Relaxed structures: C

One point defect at a time was put into pure C: C interstitial; Li interstitial; H interstitial. The perfect cell has 32 atoms. Its lattice was held, and the atoms relaxed.

A neutral H interstitial in C (Fd-3m), 32-atom cell, spin-polarized, relaxed in PBE:
{"group": "R-3m", "cell": {"a": 10.102, "c": 6.186}, "sites": [["C", "6c", 0, 0, 0.3175], ["C", "18h", 0.0009, 0.5005, 0.3766], ["C", "18h", 0.0844, 0.1688, 0.282], ["C", "18h", 0.0852, 0.1705, 0.0379], ["C", "36i", 0, 0.2492, 0.6259], ["H", "3b", 0, 0, 0.5]]}
